Crystal record: CaZnSi2N4 (I-4)

The starting structure is a calculated one from the Open Quantum Materials Database.

Method
The geometry is from r2SCAN (our DFT code, 500 eV cutoff) under symmetry constraints. Single-point runs followed with the hybrid HSE06 (our DFT code) and PBEsol+U (VASP; U = 5 eV on Zn d). Values from PBEsol (our DFT code) follow a separate relaxation.

Computing times, on virtual CPUs of a shared AMD EPYC server
Method | k-points | One run
r2SCAN (our DFT code) | 7×7×7 | 38 s on 1 CPU
PBEsol (our DFT code) | 7×7×7 | 26 s on 1 CPU
PBEsol+U (VASP) | 7×7×7 | not given
r2SCAN+D4 (our DFT code) | 7×7×7 | 23 s on 1 CPU
HLE17 (VASP) | 7×7×7 | not given
HSE06 (our DFT code) | 4×4×4 | 36 s on 1 CPU
B3PW91 (VASP) | 4×4×4 | not given
RPA@r2SCAN (VASP) | n/a | not given
One run is the wall time to compute the 8-atom cell from scratch, at fixed geometry with those k-points, plus any analysis of its bands, orbitals and charges, which differs between methods. The RPA's time for a cell covers about twenty starts of its program, on the primitive cell and several k-meshes, which count as one run.

Structure
The crystal is tetragonal, I-4 (No. 82), with a = 4.848 Å, c = 7.636 Å. Its sites are N 8g (0.168, 0.234, 0.365); Si 2b (0, 0, 1/2), 2c (0, 1/2, 1/4); Ca 2a (0, 0, 0); Zn 2d (1/2, 0, 1/4). Ca has 4 N at 2.31 Å; Zn has 4 N at 2.16 Å; Si has 4 N at 1.74 to 1.76 Å.

Properties
Band gap (eV): r2SCAN gives 3.20, HSE06 gives 4.13, PBEsol gives 2.75, PBEsol+U gives 2.78
Formation energy (eV/atom): r2SCAN gives −1.118, PBEsol gives −1.054
Volume per atom (Å³): r2SCAN gives 11.22, PBEsol gives 11.17
Mean static permittivity: r2SCAN gives 12.0, PBEsol gives 12.3
Bulk modulus (GPa): PBEsol gives 161
Harmonic-mean electron mass (m_e): r2SCAN gives 0.348, PBEsol gives 0.338, PBEsol+U gives 0.348
Mean electronic permittivity: r2SCAN gives 4.95, PBEsol gives 5.40, PBEsol+U gives 5.31
Shear modulus (GPa): PBEsol gives 74
Debye temperature from elasticity (K): PBEsol gives 638

In r2SCAN the gap is indirect; the valence edge is mainly N p; the conduction edge is mainly N s and Zn s. The cohesive energies that follow leave out zero-point motion and spin-orbit coupling. Auxiliary-field quantum Monte Carlo (AFQMC, in our DFT code with VASP) gives a cohesive energy of 5.12 ± 0.08 eV/atom at the r2SCAN geometry, while PBEsol gives 5.46, r2SCAN gives 5.12, Hartree-Fock gives 3.05 and the RPA on Hartree-Fock's orbitals gives 4.72.

Stability
At 0 K, r2SCAN finds no imaginary vibration at the zone centre. The RPA's numerical error is about 5 meV per atom in a crystal with a clear gap and 15 in one without, or at times three times that, so it doesn't resolve smaller differences. In RPA@r2SCAN (VASP), at the r2SCAN geometry, this crystal's formation energy from the elements is −1.052 eV/atom.